Relaxed structures: LiZn

The crystal structure of LiZn was changed from Fd-3m to CuPt type or CsCl type. The composition was held, and the atoms and the lattice relaxed within each structure's symmetry.

LiZn (Fd-3m), relaxed in LDA (VASP):
{"group": "Fd-3m", "origin": 2, "cell": {"a": 5.949}, "sites": [["Li", "8a", 0.125, 0.125, 0.125], ["Zn", "8b", 0.125, 0.125, 0.625]]}

LiZn (R-3m), unstable to distortion according to a learned potential, relaxed in LDA (VASP):
{"group": "R-3m", "cell": {"a": 2.649, "c": 13.338}, "sites": [["Li", "3a", 0, 0, 0], ["Zn", "3b", 0, 0, 0.5]]}

LiZn (R-3m), unstable to distortion according to a learned potential, relaxed in PBE (SIESTA):
{"group": "R-3m", "cell": {"a": 2.719, "c": 13.549}, "sites": [["Li", "3a", 0, 0, 0], ["Zn", "3b", 0, 0, 0.5]]}

LiZn (Pm-3m), relaxed in LDA (VASP):
{"group": "Pm-3m", "cell": {"a": 2.977}, "sites": [["Li", "1a", 0, 0, 0], ["Zn", "1b", 0.5, 0.5, 0.5]]}

LiZn (Pm-3m), relaxed in PBE (GPAW):
{"group": "Pm-3m", "cell": {"a": 3.099}, "sites": [["Li", "1a", 0, 0, 0], ["Zn", "1b", 0.5, 0.5, 0.5]]}
